Relaxed structures: HfMn2

In HfMn2, one Hf atom in 12 was replaced by Ti, V or Zr. All runs used one cell of 36 atoms, in which the atoms and the lattice relaxed.

HfMn2 (P63/mmc), spin-polarized, relaxed in r2SCAN:
{"group": "P6_3/mmc", "cell": {"a": 4.889, "c": 8.251}, "sites": [["Hf", "4f", "1/3", "2/3", 0.5663], ["Mn", "2a", 0, 0, 0], ["Mn", "6h", 0.1707, 0.3413, 0.25]]}

HfMn2 (P63/mmc), spin-polarized, relaxed in r2SCAN+rVV10:
{"group": "P6_3/mmc", "cell": {"a": 4.87, "c": 8.22}, "sites": [["Hf", "4f", "1/3", "2/3", 0.0662], ["Mn", "2a", 0, 0, 0], ["Mn", "6h", 0.1707, 0.3413, 0.75]]}

Ti substituting for Hf in HfMn2 (P63/mmc), 1 in 12, spin-polarized, relaxed in r2SCAN (doubtful):
{"group": "P31m", "cell": {"a": 8.843, "c": 8.282}, "sites": [["Hf", "1a", 0, 0, 0.4318], ["Hf", "2b", "1/3", "2/3", 0.0516], ["Hf", "2b", "1/3", "2/3", 0.4473], ["Hf", "3c", 0, 0.6624, 0.5662], ["Hf", "3c", 0, 0.6671, 0.9348], ["Mn", "3c", 0, 0.1666, 0.7516], ["Mn", "3c", 0, 0.3279, 0.003], ["Mn", "3c", 0, 0.3283, 0.497], ["Mn", "3c", 0, 0.5134, 0.2495], ["Mn", "6d", 0.1659, 0.8317, 0.2491], ["Mn", "6d", 0.1689, 0.5017, 0.7503], ["Ti", "1a", 0, 0, 0.0682]]}

Ti substituting for Hf in HfMn2 (P63/mmc), 1 in 12, spin-polarized, relaxed in PBEsol:
{"group": "P31m", "cell": {"a": 8.344, "c": 7.991}, "sites": [["Hf", "1a", 0, 0, 0.4331], ["Hf", "2b", "1/3", "2/3", 0.0629], ["Hf", "2b", "1/3", "2/3", 0.4365], ["Hf", "3c", 0, 0.6679, 0.5635], ["Hf", "3c", 0, 0.6705, 0.9384], ["Mn", "3c", 0, 0.1611, 0.7521], ["Mn", "3c", 0, 0.3306, 0.0002], ["Mn", "3c", 0, 0.3336, 0.4997], ["Mn", "3c", 0, 0.5047, 0.2498], ["Mn", "6d", 0.1614, 0.8305, 0.2485], ["Mn", "6d", 0.1703, 0.5045, 0.7504], ["Ti", "1a", 0, 0, 0.0638]]}

Ti substituting for Hf in HfMn2 (P63/mmc), 1 in 12, spin-polarized, relaxed in r2SCAN+rVV10 (doubtful):
{"group": "P31m", "cell": {"a": 8.925, "c": 8.401}, "sites": [["Hf", "1a", 0, 0, 0.4349], ["Hf", "2b", "1/3", "2/3", 0.0612], ["Hf", "2b", "1/3", "2/3", 0.4383], ["Hf", "3c", 0, 0.6672, 0.5619], ["Hf", "3c", 0, 0.6695, 0.9394], ["Mn", "3c", 0, 0.1656, 0.7505], ["Mn", "3c", 0, 0.332, 0], ["Mn", "3c", 0, 0.3327, 0.4998], ["Mn", "3c", 0, 0.5008, 0.2494], ["Mn", "6d", 0.1655, 0.8325, 0.25], ["Mn", "6d", 0.1676, 0.5005, 0.7503], ["Ti", "1a", 0, 0, 0.0613]]}

V substituting for Hf in HfMn2 (P63/mmc), 1 in 12, spin-polarized, relaxed in r2SCAN (doubtful):
{"group": "P31m", "cell": {"a": 8.488, "c": 8.18}, "sites": [["Hf", "1a", 0, 0, 0.4318], ["Hf", "2b", "1/3", "2/3", 0.0647], ["Hf", "2b", "1/3", "2/3", 0.4344], ["Hf", "3c", 0, 0.6677, 0.5659], ["Hf", "3c", 0, 0.6722, 0.9364], ["Mn", "3c", 0, 0.1652, 0.7511], ["Mn", "3c", 0, 0.3321, 0.9997], ["Mn", "3c", 0, 0.3324, 0.5002], ["Mn", "3c", 0, 0.505, 0.2497], ["Mn", "6d", 0.1601, 0.8359, 0.2487], ["Mn", "6d", 0.1699, 0.505, 0.7506], ["V", "1a", 0, 0, 0.0646]]}

V substituting for Hf in HfMn2 (P63/mmc), 1 in 12, spin-polarized, relaxed in PBEsol:
{"group": "P31m", "cell": {"a": 8.333, "c": 7.975}, "sites": [["Hf", "1a", 0, 0, 0.4326], ["Hf", "2b", "1/3", "2/3", 0.0623], ["Hf", "2b", "1/3", "2/3", 0.4362], ["Hf", "3c", 0, 0.6685, 0.5637], ["Hf", "3c", 0, 0.6727, 0.9394], ["Mn", "3c", 0, 0.1606, 0.7532], ["Mn", "3c", 0, 0.3288, 0.9998], ["Mn", "3c", 0, 0.3335, 0.4993], ["Mn", "3c", 0, 0.5075, 0.2496], ["Mn", "6d", 0.1623, 0.8325, 0.2476], ["Mn", "6d", 0.1699, 0.5047, 0.7505], ["V", "1a", 0, 0, 0.0665]]}

V substituting for Hf in HfMn2 (P63/mmc), 1 in 12, spin-polarized, relaxed in r2SCAN+rVV10 (doubtful):
{"group": "P31m", "cell": {"a": 8.449, "c": 8.157}, "sites": [["Hf", "1a", 0, 0, 0.4313], ["Hf", "2b", "1/3", "2/3", 0.0649], ["Hf", "2b", "1/3", "2/3", 0.4343], ["Hf", "3c", 0, 0.6676, 0.566], ["Hf", "3c", 0, 0.6721, 0.9363], ["Mn", "3c", 0, 0.1645, 0.7511], ["Mn", "3c", 0, 0.3317, 0.9998], ["Mn", "3c", 0, 0.3323, 0.5002], ["Mn", "3c", 0, 0.505, 0.2497], ["Mn", "6d", 0.1602, 0.8351, 0.2486], ["Mn", "6d", 0.1701, 0.5049, 0.7507], ["V", "1a", 0, 0, 0.0649]]}

Zr substituting for Hf in HfMn2 (P63/mmc), 1 in 12, spin-polarized, relaxed in r2SCAN (doubtful):
{"group": "P31m", "cell": {"a": 8.922, "c": 8.452}, "sites": [["Hf", "1a", 0, 0, 0.4394], ["Hf", "2b", "1/3", "2/3", 0.0521], ["Hf", "2b", "1/3", "2/3", 0.4481], ["Hf", "3c", 0, 0.6674, 0.9357], ["Hf", "3c", 0, 0.6678, 0.5639], ["Mn", "3c", 0, 0.1662, 0.7487], ["Mn", "3c", 0, 0.3296, 0.4996], ["Mn", "3c", 0, 0.3308, 0.0005], ["Mn", "3c", 0, 0.4963, 0.2502], ["Mn", "6d", 0.1669, 0.8208, 0.2507], ["Mn", "6d", 0.169, 0.5031, 0.7498], ["Zr", "1a", 0, 0, 0.0611]]}

Zr substituting for Hf in HfMn2 (P63/mmc), 1 in 12, spin-polarized, relaxed in PBEsol:
{"group": "P31m", "cell": {"a": 8.373, "c": 8.033}, "sites": [["Hf", "1a", 0, 0, 0.4366], ["Hf", "2b", "1/3", "2/3", 0.0632], ["Hf", "2b", "1/3", "2/3", 0.4372], ["Hf", "3c", 0, 0.6666, 0.5632], ["Hf", "3c", 0, 0.6669, 0.9367], ["Mn", "3c", 0, 0.1628, 0.7488], ["Mn", "3c", 0, 0.3335, 0.4998], ["Mn", "3c", 0, 0.3349, 0.9999], ["Mn", "3c", 0, 0.5052, 0.2501], ["Mn", "6d", 0.1636, 0.8291, 0.2505], ["Mn", "6d", 0.1708, 0.5042, 0.7501], ["Zr", "1a", 0, 0, 0.0631]]}

Zr substituting for Hf in HfMn2 (P63/mmc), 1 in 12, spin-polarized, relaxed in r2SCAN+rVV10 (doubtful):
{"group": "P31m", "cell": {"a": 8.95, "c": 8.423}, "sites": [["Hf", "1a", 0, 0, 0.4392], ["Hf", "2b", "1/3", "2/3", 0.0616], ["Hf", "2b", "1/3", "2/3", 0.4387], ["Hf", "3c", 0, 0.666, 0.938], ["Hf", "3c", 0, 0.6667, 0.5616], ["Mn", "3c", 0, 0.1662, 0.7489], ["Mn", "3c", 0, 0.3338, 0.4999], ["Mn", "3c", 0, 0.3348, 0.9999], ["Mn", "3c", 0, 0.5009, 0.2499], ["Mn", "6d", 0.1666, 0.8318, 0.2507], ["Mn", "6d", 0.1674, 0.5009, 0.7499], ["Zr", "1a", 0, 0, 0.062]]}
